Relaxed structures: Ga4AlAs5

One point defect at a time was put into Ga4AlAs5: As-on-Ga antisite (site 4 of 4); As vacancy (site 3 of 5). The perfect cell has 30 atoms. Its lattice was held, and the atoms relaxed.

Ga4AlAs5 (Cm), relaxed in r2SCAN (VASP):
{"group": "Cm", "cell": {"a": 13.296, "b": 4.012, "c": 9.818, "beta": 119.55}, "sites": [["Al", "2a", 0.3003, 0.5, 0.2005], ["As", "2a", 0.0001, 0, 0.7501], ["As", "2a", 0.1001, 0.5, 0.15], ["As", "2a", 0.2, 0, 0.5498], ["As", "2a", 0.2999, 0.5, 0.9501], ["As", "2a", 0.3997, 0, 0.3498], ["Ga", "2a", 0.0999, 0.5, 0.4], ["Ga", "2a", 0.2001, 0, 0.7997], ["Ga", "2a", 0.4002, 0, 0.6003], ["Ga", "2a", 0.4997, 0.5, 0.9999]]}

Ga4AlAs5 (Cm), relaxed in PBEsol (GPAW):
{"group": "Cm", "cell": {"a": 13.34, "b": 4.028, "c": 9.85, "beta": 119.57}, "sites": [["Al", "2a", 0.3003, 0.5, 0.2005], ["As", "2a", 0.0001, 0, 0.7501], ["As", "2a", 0.1004, 0.5, 0.15], ["As", "2a", 0.1999, 0, 0.5498], ["As", "2a", 0.2999, 0.5, 0.9505], ["As", "2a", 0.3995, 0, 0.3493], ["Ga", "2a", 0.0998, 0.5, 0.3999], ["Ga", "2a", 0.2002, 0, 0.7999], ["Ga", "2a", 0.4001, 0, 0.6001], ["Ga", "2a", 0.4998, 0.5, 0]]}

A neutral As-on-Ga antisite (site 4 of 4) in Ga4AlAs5 (Cm), 30-atom cell, relaxed in r2SCAN (VASP):
30
Lattice="6.6478 -6.0182 -0.0029 6.6478 6.0182 -0.0029 -4.8386 0 8.5427" pbc="T T T"
Ga 6.662 -2.017 0.025
Ga 6.662 2.017 0.025
As 9.079 -1.99 0.409
As 2.384 0 0.426
As 9.079 1.99 0.409
Ga 3.014 -2.009 1.676
Ga 9.688 0 1.705
Ga 3.014 2.009 1.676
As 5.421 -2.005 2.137
As -1.206 0 2.134
As 5.421 2.005 2.137
Ga 6.003 -4.008 3.411
Ga 6.077 0 3.383
Ga 6.003 4.008 3.411
As 1.766 -2.095 3.776
As 8.482 0 3.828
As 1.766 2.095 3.776
Ga 2.413 -4.025 5.128
As 2.428 0 5.135
Ga 2.413 4.025 5.128
As 4.827 -4.012 5.558
As 5.019 0 5.566
As 4.827 4.012 5.558
Al 5.463 -2.019 6.83
Al -1.255 0 6.842
Al 5.463 2.019 6.83
As 1.217 -3.997 7.268
As 1.217 3.997 7.268
As 1.116 0 7.384
Ga 8.441 0 8.534

A neutral As-on-Ga antisite (site 4 of 4) in Ga4AlAs5 (Cm), 30-atom cell, relaxed in PBEsol (GPAW):
30
Lattice="6.6702 -6.0426 -0.0038 6.6702 6.0426 -0.0038 -4.856 0 8.5698" pbc="T T T"
Ga 6.684 -2.027 0.022
Ga 6.684 2.027 0.022
As 9.11 -1.998 0.41
As 2.395 0 0.421
As 9.11 1.998 0.41
Ga 3.025 -2.015 1.679
Ga 9.721 0 1.711
Ga 3.025 2.015 1.679
As 5.441 -2.014 2.142
As -1.208 0 2.142
As 5.441 2.014 2.142
Ga 6.025 -4.025 3.424
Ga 6.094 0 3.392
Ga 6.025 4.025 3.424
As 1.78 -2.09 3.796
As 8.507 0 3.841
As 1.78 2.09 3.796
Ga 2.421 -4.042 5.144
Ga 2.421 4.042 5.144
As 2.437 0 5.152
As 4.844 -4.028 5.579
As 5.012 0 5.584
As 4.844 4.028 5.579
Al 5.475 -2.027 6.852
Al -1.255 0 6.862
Al 5.475 2.027 6.852
As 1.214 -4.015 7.287
As 1.214 4.015 7.287
As 1.129 0 7.391
Ga 8.467 0 8.556

A neutral As vacancy (site 3 of 5) in Ga4AlAs5 (Cm), 30-atom cell, relaxed in r2SCAN (VASP):
29
Lattice="6.6478 -6.0182 -0.0029 6.6478 6.0182 -0.0029 -4.8386 0 8.5427" pbc="T T T"
Ga 0.032 0.019 0.004
Ga 6.714 -2.061 0.056
Ga 6.323 2.028 0.13
As 9.171 -2.132 0.503
As 2.473 0.003 0.461
As 8.858 1.974 0.454
Ga 2.992 -2.067 1.663
Ga 9.57 -0.026 1.705
Ga 3.677 1.845 1.723
As 5.409 -2.006 2.136
As 12.032 0.035 2.1
Ga 5.75 0.197 3.28
Ga 6.118 -3.988 3.406
Ga 6.121 4.313 3.602
As 1.943 1.995 3.727
As 8.265 0.05 3.79
As 1.848 -1.998 3.865
Ga 2.39 -4.052 5.126
Ga 2.308 4.024 5.051
Ga 2.389 0.079 5.187
As 4.852 -4.027 5.548
As 4.791 0.002 5.571
As 4.745 3.99 5.554
Al 5.414 -1.997 6.848
Al -1.222 -0.032 6.844
Al 5.345 1.985 6.883
As 1.188 4.037 7.25
As 1.161 -4.008 7.278
As 1.184 -0.038 7.324

A neutral As vacancy (site 3 of 5) in Ga4AlAs5 (Cm), 30-atom cell, relaxed in PBEsol (GPAW):
29
Lattice="6.6702 -6.0426 -0.0038 6.6702 6.0426 -0.0038 -4.856 0 8.5698" pbc="T T T"
Ga 0.033 0.025 0.005
Ga 6.74 -2.075 0.06
Ga 6.31 2.031 0.166
As 9.209 -2.15 0.509
As 2.488 0.011 0.466
As 8.861 1.978 0.457
Ga 3.005 -2.079 1.666
Ga 9.6 -0.026 1.712
Ga 3.72 1.861 1.711
As 5.43 -2.002 2.149
As 12.07 0.036 2.106
Ga 5.771 0.235 3.267
Ga 6.147 -4.005 3.417
Ga 6.134 4.296 3.596
As 1.967 2.003 3.706
As 8.283 0.05 3.805
As 1.862 -2.003 3.881
Ga 2.404 -4.069 5.143
Ga 2.306 4.032 5.065
Ga 2.394 0.09 5.199
As 4.879 -4.044 5.57
As 4.814 0.004 5.576
As 4.751 4.001 5.575
Al 5.433 -2.001 6.87
Al -1.223 -0.04 6.864
Al 5.347 1.991 6.911
As 1.155 -4.022 7.299
As 1.192 4.047 7.282
As 1.19 -0.039 7.354
